Relaxed structures: ScAlCS

One point defect at a time was put into ScAlCS: S vacancy; Sc vacancy; Al-on-Sc antisite. The perfect cell has 32 atoms. Its lattice was held, and the atoms relaxed.

ScAlCS (Pmm2), relaxed in PBE (Quantum ESPRESSO):
{"group": "Pmm2", "cell": {"a": 3.509, "b": 3.621, "c": 5.545}, "sites": [["Al", "1a", 0, 0, 0.9421], ["C", "1c", 0.5, 0, 0.7705], ["S", "1b", 0, 0.5, 0.2303], ["Sc", "1d", 0.5, 0.5, 0.557]]}

A neutral S vacancy in ScAlCS (Pmm2), 32-atom cell, relaxed in PBE (Quantum ESPRESSO):
{"group": "Fmm2", "cell": {"a": 14.037, "b": 14.486, "c": 11.09}, "sites": [["Al", "8c", 0, 0.1236, 0.9074], ["Al", "8c", 0, 0.1254, 0.4038], ["Al", "16e", 0.2495, 0.1241, 0.4038], ["C", "16e", 0.1248, 0.1243, 0.4896], ["C", "16e", 0.1253, 0.1248, 0.9891], ["S", "4a", 0, 0, 0.2585], ["S", "8b", 0.25, 0.25, 0.2598], ["S", "8c", 0, 0.2467, 0.7595], ["S", "8d", 0.2457, 0, 0.76], ["Sc", "8d", 0.1197, 0, 0.5971], ["Sc", "8d", 0.1269, 0, 0.0962], ["Sc", "16e", 0.1248, 0.2496, 0.5959]]}

A neutral Sc vacancy in ScAlCS (Pmm2), 32-atom cell, spin-polarized, relaxed in PBE (Quantum ESPRESSO) (doubtful: the result may have an error that comes from the set-up or the analysis):
{"group": "Fmm2", "cell": {"a": 14.037, "b": 14.486, "c": 11.09}, "sites": [["Al", "16e", 0.1262, 0.1191, 0.032], ["Al", "16e", 0.1311, 0.1259, 0.5222], ["C", "8c", 0, 0.1278, 0.1204], ["C", "8c", 0, 0.1458, 0.5873], ["C", "16e", 0.249, 0.124, 0.6184], ["S", "8d", 0.1158, 0, 0.8914], ["S", "8d", 0.1288, 0, 0.3813], ["S", "16e", 0.1274, 0.2461, 0.8872], ["Sc", "4a", 0, 0, 0.2222], ["Sc", "8b", 0.25, 0.25, 0.2216], ["Sc", "8c", 0, 0.2492, 0.2288], ["Sc", "8d", 0.2357, 0, 0.7276]]}

A neutral Al-on-Sc antisite in ScAlCS (Pmm2), 32-atom cell, relaxed in PBE (Quantum ESPRESSO) (doubtful: the result may have an error that comes from the set-up or the analysis):
{"group": "Fmm2", "cell": {"a": 14.037, "b": 14.486, "c": 11.09}, "sites": [["Al", "4a", 0, 0, 0.7133], ["Al", "16e", 0.1243, 0.1243, 0.0272], ["Al", "16e", 0.1245, 0.1229, 0.5312], ["C", "8c", 0, 0.1195, 0.6214], ["C", "8c", 0, 0.1264, 0.1153], ["C", "16e", 0.2492, 0.1247, 0.114], ["S", "8d", 0.1184, 0, 0.8771], ["S", "8d", 0.1255, 0, 0.3846], ["S", "16e", 0.1253, 0.2484, 0.3865], ["Sc", "4a", 0, 0, 0.2208], ["Sc", "8b", 0.25, 0.25, 0.2208], ["Sc", "8c", 0, 0.2489, 0.7244], ["Sc", "8d", 0.2479, 0, 0.7214]]}
